Computed properties of ZrTi3Co2Ge2 (Pm)

This crystal was derived from Zr2CoGe (Pmc21) by replacing 75% of the Zr by Ti in an ordered pattern.

We optimised the atoms and lattice with plane-wave r2SCAN in VASP, keeping the symmetry. For comparison we relaxed it with PBEsol (VASP) and the machine-learned potential PET-OMat-S.

Computing times, on virtual CPUs of a shared Intel Xeon server
Method | k-points | One run
r2SCAN (VASP) | 11×8×6 | not given
r2SCAN (GPAW) | 11×8×6 | 7.4 min on 8 CPUs
PBEsol (VASP) | 11×8×6 | not given
PET-OMat-S | n/a | under 1 s on 1 CPU
One run is the wall time to compute the 8-atom cell from scratch, at fixed geometry with those k-points, plus any analysis of its bands, orbitals and charges, which differs between methods.

The properties listed below are for a state with no moment on Co. The density of states is a broadened average over interpolated bands, and can be 20% or more from the value at the Fermi level itself.

The crystal is monoclinic (Pm). Its primitive cell in fractional coordinates:
a, b, c = 3.706, 5.157, 6.491 Å; α, β, γ = 88.58°, 90°, 90°
Co 0 0.3996 0.586
Co 0 0.5884 0.1573
Ge 0.5 0.1158 0.705
Ge 0.5 0.894 0.2143
Ti 0 0.146 0.0019
Ti 0 0.8597 0.5008
Ti 0.5 0.3874 0.3451
Zr 0.5 0.6091 0.8515

Property | r2SCAN | PBEsol | PET-OMat-S
Formation energy (eV/atom) | −0.516 | −0.578 | −0.531
Volume per atom (Å³) | 15.50 | 15.13 | 15.70
Bulk modulus (GPa) | n/a | n/a | 140
Density of states within 0.4 eV of E_F (states/eV per atom) | 0.74 | 0.83 | n/a

It has no band gap in r2SCAN, and the states at the Fermi level are mainly Ti d and Co d.

At 0 K, PET-OMat-S finds no imaginary vibration in a supercell of 64 atoms.